Relaxed structures: GeS2

In GeS2, one Ge atom in 16 was replaced by Si or In. All runs used one cell of 48 atoms, in which the atoms and the lattice relaxed.

GeS2 (I-42d), relaxed in r2SCAN (our DFT code):
{"group": "I-42d", "cell": {"a": 5.68, "c": 9.013}, "sites": [["Ge", "4a", 0, 0, 0], ["S", "8d", 0.228, 0.75, 0.125]]}

GeS2 (I-42d), relaxed in B3PW91 (VASP):
{"group": "I-42d", "cell": {"a": 5.741, "c": 9.03}, "sites": [["Ge", "4a", 0, 0, 0], ["S", "8d", 0.2222, 0.75, 0.125]]}

Si substituting for Ge in GeS2 (I-42d), 1 in 16, relaxed in r2SCAN (our DFT code):
{"group": "I-4", "cell": {"a": 11.345, "c": 17.985}, "sites": [["Ge", "2c", 0, 0.5, 0.25], ["Ge", "4e", 0, 0, 0.2498], ["Ge", "8g", 0.0002, 0.7503, 0.3748], ["Ge", "8g", 0.0016, 0.2521, 0.8741], ["Ge", "8g", 0.2491, 0.2504, 0.5006], ["S", "8g", 0.1093, 0.6205, 0.8099], ["S", "8g", 0.1145, 0.1251, 0.3122], ["S", "8g", 0.1145, 0.6249, 0.3125], ["S", "8g", 0.1149, 0.1252, 0.8123], ["S", "8g", 0.1242, 0.8622, 0.9362], ["S", "8g", 0.1244, 0.3643, 0.4376], ["S", "8g", 0.1253, 0.8651, 0.4369], ["S", "8g", 0.1263, 0.3647, 0.9381], ["Si", "2d", 0, 0.5, 0.75]]}

Si substituting for Ge in GeS2 (I-42d), 1 in 16, relaxed in PBEsol (our DFT code):
{"group": "I-4", "cell": {"a": 11.181, "c": 17.946}, "sites": [["Ge", "2c", 0, 0.5, 0.25], ["Ge", "4e", 0, 0, 0.2499], ["Ge", "8g", 0, 0.7502, 0.3749], ["Ge", "8g", 0.0015, 0.252, 0.8739], ["Ge", "8g", 0.2494, 0.2504, 0.5006], ["S", "8g", 0.1138, 0.6204, 0.8096], ["S", "8g", 0.1189, 0.6249, 0.3125], ["S", "8g", 0.119, 0.125, 0.3123], ["S", "8g", 0.1194, 0.125, 0.8123], ["S", "8g", 0.1243, 0.8667, 0.936], ["S", "8g", 0.1246, 0.3688, 0.4376], ["S", "8g", 0.125, 0.8694, 0.4371], ["S", "8g", 0.1261, 0.369, 0.938], ["Si", "2d", 0, 0.5, 0.75]]}

Si substituting for Ge in GeS2 (I-42d), 1 in 16, relaxed in HSE06 (our DFT code):
{"group": "I-4", "cell": {"a": 11.439, "c": 17.987}, "sites": [["Ge", "2c", 0, 0.5, 0.25], ["Ge", "4e", 0, 0, 0.2499], ["Ge", "8g", 0.0002, 0.7502, 0.3748], ["Ge", "8g", 0.0015, 0.2522, 0.8739], ["Ge", "8g", 0.2492, 0.2504, 0.5005], ["S", "8g", 0.1071, 0.6204, 0.8098], ["S", "8g", 0.1121, 0.1251, 0.3122], ["S", "8g", 0.1121, 0.6249, 0.3125], ["S", "8g", 0.1124, 0.1253, 0.8123], ["S", "8g", 0.1244, 0.8597, 0.936], ["S", "8g", 0.1244, 0.362, 0.4376], ["S", "8g", 0.1252, 0.8626, 0.437], ["S", "8g", 0.1262, 0.3622, 0.938], ["Si", "2d", 0, 0.5, 0.75]]}

Si substituting for Ge in GeS2 (I-42d), 1 in 16, relaxed in B3PW91 (VASP):
{"group": "I-4", "cell": {"a": 11.467, "c": 18.008}, "sites": [["Ge", "2c", 0, 0.5, 0.25], ["Ge", "4e", 0, 0, 0.2499], ["Ge", "8g", 0.0002, 0.7502, 0.3748], ["Ge", "8g", 0.0015, 0.2522, 0.8739], ["Ge", "8g", 0.2492, 0.2504, 0.5006], ["S", "8g", 0.1066, 0.6203, 0.8098], ["S", "8g", 0.1116, 0.1251, 0.3122], ["S", "8g", 0.1116, 0.6249, 0.3125], ["S", "8g", 0.112, 0.1253, 0.8123], ["S", "8g", 0.1244, 0.3615, 0.4376], ["S", "8g", 0.1244, 0.8592, 0.936], ["S", "8g", 0.1251, 0.8622, 0.437], ["S", "8g", 0.1262, 0.3618, 0.938], ["Si", "2d", 0, 0.5, 0.75]]}

In substituting for Ge in GeS2 (I-42d), 1 in 16, spin-polarized, relaxed in r2SCAN (our DFT code):
{"group": "I-4", "cell": {"a": 11.312, "c": 18.269}, "sites": [["Ge", "2c", 0, 0.5, 0.25], ["Ge", "4e", 0, 0, 0.2508], ["Ge", "8g", 0.0015, 0.251, 0.3759], ["Ge", "8g", 0.0082, 0.7549, 0.8763], ["Ge", "8g", 0.2448, 0.2512, 0.9978], ["In", "2d", 0, 0.5, 0.75], ["S", "8g", 0.1116, 0.125, 0.8129], ["S", "8g", 0.1136, 0.6259, 0.3124], ["S", "8g", 0.1145, 0.124, 0.3142], ["S", "8g", 0.1195, 0.3636, 0.9348], ["S", "8g", 0.1235, 0.8607, 0.4404], ["S", "8g", 0.1259, 0.8723, 0.9425], ["S", "8g", 0.1282, 0.3645, 0.4373], ["S", "8g", 0.1284, 0.639, 0.8166]]}

In substituting for Ge in GeS2 (I-42d), 1 in 16, spin-polarized, relaxed in PBEsol (our DFT code):
{"group": "I-4", "cell": {"a": 11.097, "c": 18.28}, "sites": [["Ge", "2c", 0, 0.5, 0.25], ["Ge", "4e", 0, 0, 0.2502], ["Ge", "8g", 0.0012, 0.2504, 0.3756], ["Ge", "8g", 0.0079, 0.7542, 0.8762], ["Ge", "8g", 0.2454, 0.2511, 0.9977], ["In", "2d", 0, 0.5, 0.75], ["S", "8g", 0.1171, 0.125, 0.8134], ["S", "8g", 0.119, 0.6265, 0.312], ["S", "8g", 0.1198, 0.1235, 0.3139], ["S", "8g", 0.1201, 0.369, 0.9348], ["S", "8g", 0.1233, 0.1253, 0.0573], ["S", "8g", 0.1242, 0.8667, 0.44], ["S", "8g", 0.1273, 0.3695, 0.4371], ["S", "8g", 0.1337, 0.6391, 0.8161]]}

In substituting for Ge in GeS2 (I-42d), 1 in 16, spin-polarized, relaxed in HSE06 (our DFT code):
{"group": "I-4", "cell": {"a": 11.432, "c": 18.242}, "sites": [["Ge", "2c", 0, 0.5, 0.25], ["Ge", "4e", 0, 0, 0.2507], ["Ge", "8g", 0.0011, 0.251, 0.3757], ["Ge", "8g", 0.0073, 0.7554, 0.8768], ["Ge", "8g", 0.2452, 0.2512, 0.9979], ["In", "2d", 0, 0.5, 0.75], ["S", "8g", 0.1091, 0.1249, 0.813], ["S", "8g", 0.1108, 0.6255, 0.3125], ["S", "8g", 0.1115, 0.1242, 0.3139], ["S", "8g", 0.1198, 0.3608, 0.935], ["S", "8g", 0.1243, 0.858, 0.4398], ["S", "8g", 0.1248, 0.639, 0.8167], ["S", "8g", 0.1254, 0.8694, 0.9429], ["S", "8g", 0.1279, 0.3614, 0.4372]]}

In substituting for Ge in GeS2 (I-42d), 1 in 16, spin-polarized, relaxed in B3PW91 (VASP):
{"group": "I-4", "cell": {"a": 11.468, "c": 18.264}, "sites": [["Ge", "2c", 0, 0.5, 0.25], ["Ge", "4e", 0, 0, 0.2507], ["Ge", "8g", 0.0012, 0.2511, 0.3758], ["Ge", "8g", 0.0077, 0.7552, 0.8768], ["Ge", "8g", 0.245, 0.2512, 0.9979], ["In", "2d", 0, 0.5, 0.75], ["S", "8g", 0.1083, 0.1251, 0.8129], ["S", "8g", 0.1102, 0.6254, 0.3126], ["S", "8g", 0.1109, 0.1243, 0.3139], ["S", "8g", 0.1196, 0.3603, 0.935], ["S", "8g", 0.1241, 0.8573, 0.44], ["S", "8g", 0.1245, 0.6384, 0.817], ["S", "8g", 0.1254, 0.8689, 0.9429], ["S", "8g", 0.1281, 0.3608, 0.4372]]}
